Relaxed structures: HgZn5S5Se

In HgZn5S5Se, every Hg atom was replaced by Be, Cd or Pb. Each began in the structure of HgZn5S5Se, and the atoms and the lattice relaxed within its symmetry.

HgZn5S5Se (P3m1), relaxed in PBEsol (VASP):
{"group": "P3m1", "cell": {"a": 3.866, "c": 19.202}, "sites": [["Hg", "1c", "2/3", "1/3", 0.5063], ["S", "1b", "1/3", "2/3", 0.4474], ["S", "1b", "1/3", "2/3", 0.7959], ["S", "1c", "2/3", "1/3", 0.2888], ["S", "1c", "2/3", "1/3", 0.6366], ["S", "1c", "2/3", "1/3", 0.9557], ["Se", "1b", "1/3", "2/3", 0.121], ["Zn", "1b", "1/3", "2/3", 0.3269], ["Zn", "1b", "1/3", "2/3", 0.6748], ["Zn", "1b", "1/3", "2/3", 0.9939], ["Zn", "1c", "2/3", "1/3", 0.1682], ["Zn", "1c", "2/3", "1/3", 0.8346]]}

HgZn5S5Se (P3m1), relaxed in WC (GPAW):
{"group": "P3m1", "cell": {"a": 3.864, "c": 19.213}, "sites": [["Hg", "1c", "2/3", "1/3", 0.5065], ["S", "1b", "1/3", "2/3", 0.4467], ["S", "1b", "1/3", "2/3", 0.7962], ["S", "1c", "2/3", "1/3", 0.2884], ["S", "1c", "2/3", "1/3", 0.637], ["S", "1c", "2/3", "1/3", 0.9558], ["Se", "1b", "1/3", "2/3", 0.1209], ["Zn", "1b", "1/3", "2/3", 0.3264], ["Zn", "1b", "1/3", "2/3", 0.6752], ["Zn", "1b", "1/3", "2/3", 0.994], ["Zn", "1c", "2/3", "1/3", 0.168], ["Zn", "1c", "2/3", "1/3", 0.8349]]}

HgZn5S5Se (P3m1), relaxed in r2SCAN (GPAW):
{"group": "P3m1", "cell": {"a": 3.881, "c": 19.318}, "sites": [["Hg", "1c", "2/3", "1/3", 0.5065], ["S", "1b", "1/3", "2/3", 0.446], ["S", "1b", "1/3", "2/3", 0.7964], ["S", "1c", "2/3", "1/3", 0.2878], ["S", "1c", "2/3", "1/3", 0.6374], ["S", "1c", "2/3", "1/3", 0.9559], ["Se", "1b", "1/3", "2/3", 0.1209], ["Zn", "1b", "1/3", "2/3", 0.3261], ["Zn", "1b", "1/3", "2/3", 0.6757], ["Zn", "1b", "1/3", "2/3", 0.9943], ["Zn", "1c", "2/3", "1/3", 0.1677], ["Zn", "1c", "2/3", "1/3", 0.8353]]}

CdZn5S5Se (P3m1), relaxed in PBEsol (VASP):
{"group": "P3m1", "cell": {"a": 3.864, "c": 19.151}, "sites": [["Cd", "1c", "2/3", "1/3", 0.5043], ["S", "1b", "1/3", "2/3", 0.4489], ["S", "1b", "1/3", "2/3", 0.7956], ["S", "1c", "2/3", "1/3", 0.2897], ["S", "1c", "2/3", "1/3", 0.6354], ["S", "1c", "2/3", "1/3", 0.9557], ["Se", "1b", "1/3", "2/3", 0.1214], ["Zn", "1b", "1/3", "2/3", 0.328], ["Zn", "1b", "1/3", "2/3", 0.6741], ["Zn", "1b", "1/3", "2/3", 0.994], ["Zn", "1c", "2/3", "1/3", 0.1688], ["Zn", "1c", "2/3", "1/3", 0.8342]]}

CdZn5S5Se (P3m1), relaxed in r2SCAN (GPAW):
{"group": "P3m1", "cell": {"a": 3.879, "c": 19.237}, "sites": [["Cd", "1c", "2/3", "1/3", 0.5042], ["S", "1b", "1/3", "2/3", 0.4484], ["S", "1b", "1/3", "2/3", 0.7957], ["S", "1c", "2/3", "1/3", 0.2893], ["S", "1c", "2/3", "1/3", 0.6356], ["S", "1c", "2/3", "1/3", 0.9558], ["Se", "1b", "1/3", "2/3", 0.1215], ["Zn", "1b", "1/3", "2/3", 0.3277], ["Zn", "1b", "1/3", "2/3", 0.6745], ["Zn", "1b", "1/3", "2/3", 0.9943], ["Zn", "1c", "2/3", "1/3", 0.1685], ["Zn", "1c", "2/3", "1/3", 0.8345]]}

PbZn5S5Se (P3m1), unstable to distortion according to a learned potential, relaxed in WC (GPAW):
{"group": "P3m1", "cell": {"a": 3.856, "c": 20.157}, "sites": [["Pb", "1c", "2/3", "1/3", 0.5049], ["S", "1b", "1/3", "2/3", 0.4276], ["S", "1b", "1/3", "2/3", 0.8081], ["S", "1c", "2/3", "1/3", 0.2772], ["S", "1c", "2/3", "1/3", 0.6551], ["S", "1c", "2/3", "1/3", 0.9598], ["Se", "1b", "1/3", "2/3", 0.1171], ["Zn", "1b", "1/3", "2/3", 0.3112], ["Zn", "1b", "1/3", "2/3", 0.6913], ["Zn", "1b", "1/3", "2/3", 0.9942], ["Zn", "1c", "2/3", "1/3", 0.1608], ["Zn", "1c", "2/3", "1/3", 0.8426]]}

PbZn5S5Se (P3m1), held on the lattice of HgZn5S5Se, relaxed in PBEsol (VASP):
{"group": "P3m1", "cell": {"a": 3.866, "c": 19.202}, "sites": [["Pb", "1c", "2/3", "1/3", 0.5061], ["S", "1b", "1/3", "2/3", 0.4284], ["S", "1b", "1/3", "2/3", 0.8094], ["S", "1c", "2/3", "1/3", 0.2789], ["S", "1c", "2/3", "1/3", 0.657], ["S", "1c", "2/3", "1/3", 0.961], ["Se", "1b", "1/3", "2/3", 0.118], ["Zn", "1b", "1/3", "2/3", 0.3091], ["Zn", "1b", "1/3", "2/3", 0.6897], ["Zn", "1b", "1/3", "2/3", 0.9921], ["Zn", "1c", "2/3", "1/3", 0.1595], ["Zn", "1c", "2/3", "1/3", 0.8408]]}
